Relaxed structures: Ru4Zn2GaGe

One point defect at a time was put into Ru4Zn2GaGe: Zn vacancy (site 1 of 2); Ge vacancy; Ru-on-Ge antisite. The perfect cell has 32 atoms. Its lattice was held, and the atoms relaxed.

A neutral Zn vacancy (site 1 of 2) in Ru4Zn2GaGe (P4/mmm), 32-atom cell, relaxed in r2SCAN:
{"group": "I4/mmm", "cell": {"a": 8.457, "c": 11.969}, "sites": [["Ga", "4d", 0, 0.5, 0.25], ["Ga", "4e", 0, 0, 0.2495], ["Ge", "8h", 0.2488, 0.2488, 0], ["Ru", "16n", 0, 0.2449, 0.1202], ["Ru", "16n", 0, 0.2503, 0.377], ["Zn", "2b", 0, 0, 0.5], ["Zn", "4c", 0, 0.5, 0], ["Zn", "8f", 0.25, 0.25, 0.25]]}

A neutral Zn vacancy (site 1 of 2) in Ru4Zn2GaGe (P4/mmm), 32-atom cell, relaxed in PBEsol:
{"group": "I4/mmm", "cell": {"a": 8.427, "c": 11.929}, "sites": [["Ga", "4d", 0, 0.5, 0.25], ["Ga", "4e", 0, 0, 0.2495], ["Ge", "8h", 0.2487, 0.2487, 0], ["Ru", "16n", 0, 0.2447, 0.1203], ["Ru", "16n", 0, 0.2503, 0.3771], ["Zn", "2b", 0, 0, 0.5], ["Zn", "4c", 0, 0.5, 0], ["Zn", "8f", 0.25, 0.25, 0.25]]}

A neutral Ge vacancy in Ru4Zn2GaGe (P4/mmm), 32-atom cell, relaxed in r2SCAN:
{"group": "I4/mmm", "cell": {"a": 8.457, "c": 11.969}, "sites": [["Ga", "8f", 0.25, 0.25, 0.25], ["Ge", "2a", 0, 0, 0], ["Ge", "4c", 0, 0.5, 0], ["Ru", "16n", 0, 0.2449, 0.3788], ["Ru", "16n", 0, 0.2511, 0.1229], ["Zn", "4d", 0, 0.5, 0.25], ["Zn", "4e", 0, 0, 0.2517], ["Zn", "8h", 0.2476, 0.2476, 0.5]]}

A neutral Ge vacancy in Ru4Zn2GaGe (P4/mmm), 32-atom cell, relaxed in PBEsol:
{"group": "I4/mmm", "cell": {"a": 8.427, "c": 11.929}, "sites": [["Ga", "8f", 0.25, 0.25, 0.25], ["Ge", "2a", 0, 0, 0], ["Ge", "4c", 0, 0.5, 0], ["Ru", "16n", 0, 0.2449, 0.3788], ["Ru", "16n", 0, 0.251, 0.1228], ["Zn", "4d", 0, 0.5, 0.25], ["Zn", "4e", 0, 0, 0.2518], ["Zn", "8h", 0.2475, 0.2475, 0.5]]}

A neutral Ru-on-Ge antisite in Ru4Zn2GaGe (P4/mmm), 32-atom cell, relaxed in r2SCAN:
{"group": "I4/mmm", "cell": {"a": 8.457, "c": 11.969}, "sites": [["Ga", "8f", 0.25, 0.25, 0.25], ["Ge", "2a", 0, 0, 0], ["Ge", "4c", 0, 0.5, 0], ["Ru", "2b", 0, 0, 0.5], ["Ru", "16n", 0, 0.2502, 0.123], ["Ru", "16n", 0, 0.2541, 0.3752], ["Zn", "4d", 0, 0.5, 0.25], ["Zn", "4e", 0, 0, 0.2538], ["Zn", "8h", 0.2469, 0.2469, 0.5]]}

A neutral Ru-on-Ge antisite in Ru4Zn2GaGe (P4/mmm), 32-atom cell, relaxed in PBEsol:
{"group": "I4/mmm", "cell": {"a": 8.427, "c": 11.929}, "sites": [["Ga", "8f", 0.25, 0.25, 0.25], ["Ge", "2a", 0, 0, 0], ["Ge", "4c", 0, 0.5, 0], ["Ru", "2b", 0, 0, 0.5], ["Ru", "16n", 0, 0.25, 0.1229], ["Ru", "16n", 0, 0.2542, 0.3751], ["Zn", "4d", 0, 0.5, 0.25], ["Zn", "4e", 0, 0, 0.254], ["Zn", "8h", 0.2467, 0.2467, 0.5]]}
